Relaxed structures: WMo4

Films of WMo4 with (100) faces were cut to different thicknesses. Each has the bulk's composition, and bare surfaces. Indices refer to the conventional cell of the ordered crystal (C2/m). On the cubic axes of the simpler crystal in which Mo and W aren't told apart, (100) is of the type {211}. The in-plane lattice was held at the bulk's, and all atoms relaxed.

WMo4 (C2/m), relaxed in PBE (Quantum ESPRESSO):
{"group": "C2/m", "cell": {"a": 13.032, "b": 4.472, "c": 2.742, "beta": 98.07}, "sites": [["Mo", "4i", 0.1002, 0.5, 0.9021], ["Mo", "4i", 0.2001, 0, 0.2997], ["W", "2c", 0, 0, 0.5]]}

The (100) surface of WMo4 (C2/m), 6.5 Å film, relaxed in PBE (Quantum ESPRESSO):
5
Lattice="4.472 0 0 0 2.7423 0 0 0 18.1688" pbc="T T F"
Mo 2.236 1.334 6.656
Mo 0 2.215 7.779
W 2.236 0.461 9.084
Mo 0 1.449 10.39
Mo 2.236 2.33 11.513

The (100) surface of WMo4 (C2/m), 12.9 Å film, relaxed in PBE (Quantum ESPRESSO):
10
Lattice="4.472 0 0 0 2.7423 0 0 0 24.6267" pbc="T T F"
Mo 2.236 1.365 6.681
Mo 0 2.255 7.769
W 2.236 0.504 9.089
Mo 0 1.394 10.358
Mo 2.236 2.307 11.689
Mo 0 0.446 12.938
Mo 2.236 1.359 14.269
W 0 2.249 15.537
Mo 2.236 0.498 16.858
Mo 0 1.388 17.946

The (100) surface of WMo4 (C2/m), 19.4 Å film, relaxed in PBE (Quantum ESPRESSO):
15
Lattice="4.472 0 0 0 2.7423 0 0 0 31.0847" pbc="T T F"
Mo 2.236 1.349 6.682
Mo 0 2.254 7.767
W 2.236 0.495 9.083
Mo 0 1.397 10.365
Mo 2.236 2.296 11.686
Mo 0 0.457 12.958
Mo 2.236 1.376 14.246
W 0 2.292 15.542
Mo 2.236 0.466 16.838
Mo 0 1.385 18.127
Mo 2.236 2.289 19.399
Mo 0 0.446 20.72
W 2.236 1.347 22.002
Mo 0 2.33 23.317
Mo 2.236 0.493 24.402
